C20F18 (C2)

This crystal was modelled from C20H18 (C2) by replacing H by F.

How was it computed?
The geometry is from HSE06+D3 (VASP, 520 eV cutoff) under symmetry constraints. Values from r2SCAN+D3(BJ) (our DFT code) follow a separate relaxation.

Computing times, on virtual CPUs of a shared AMD EPYC server
Method | k-points | One run
HSE06+D3 (VASP) | 4×4×1 | not given
r2SCAN+D3(BJ) (our DFT code) | 4×4×1 | 80 s on 1 CPU
r2SCAN+D4 (our DFT code) | 4×4×1 | 38 s on 1 CPU
DSH (VASP) | 2×2×1 | not given
One run is the wall time to compute the 38-atom cell from scratch, at fixed geometry with those k-points, plus any analysis of its bands, orbitals and charges, which differs between methods. One run of DSH (VASP) leaves out the run for its permittivity. Semilocal runs correct the energies, forces and stresses of HSE06+D3 (VASP) for a coarse k-mesh, and a single run's time leaves them out.

The formation energy's elemental references include diamond-cubic C. HSE06+D3 (VASP): In tests on layered crystals, this functional mostly had a layer's own lattice within 1%, but put the layers 2 to 3% too far apart. The HSE06+D3 k-mesh is coarse, which can put its gap about 0.05 eV off.

Where are the atoms?
data_C20F18
_symmetry_space_group_name_H-M 'C2'
_symmetry_Int_Tables_number 5
_cell_length_a 14.042
_cell_length_b 5.103
_cell_length_c 13.683
_cell_angle_alpha 90
_cell_angle_beta 115.68
_cell_angle_gamma 90
loop_
_atom_site_label
_atom_site_fract_x
_atom_site_fract_y
_atom_site_fract_z
F1 0.4565 0.1564 0.1808
F2 0.1924 0.5674 0.0304
F3 0.2101 0.9426 0.1134
F4 0.4399 0.6003 0.0481
F5 0.04 0.2286 0.2583
F6 0.3332 0.4032 0.594
F7 0.122 0.4168 0.5297
F8 0.461 0.2891 0.3852
F9 0.1617 0.1215 0.7599
C1 0.1105 0.6148 0.1501
C2 0.011 0.6923 0.1243
C3 0.1431 0.7382 0.0686
C4 0.4592 0.3516 0.0232
C5 0.1808 0.4448 0.2386
C6 0.1428 0.2564 0.2873
C7 0.2082 0.0823 0.3645
C8 0.3161 0.0882 0.3976
C9 0.3575 0.2745 0.3537
C10 0.291 0.4473 0.2765

What does the calculation predict?
Property | HSE06+D3 | r2SCAN+D3(BJ)
Band gap (eV) | 4.46 | 3.52
Formation energy (eV/atom) | n/a | −0.924
Volume per atom (Å³) | 11.63 | 11.20

In HSE06+D3 the gap is nearly direct; the valence edge is mainly C p and F p; the conduction edge is mainly C p. The hybrid DSH in the program VASP disagrees on the band gap, giving 6.60 eV. Local-orbital LDA in the program CP2K disagrees on the volume per atom, giving 10.38 Å³. The machine-learned potential SevenNet-0+D3(BJ) has no result, as it relaxes the crystal to another structure.

What is known of its stability?
At 0 K, rVV10 in our DFT code finds no imaginary vibration at the zone centre.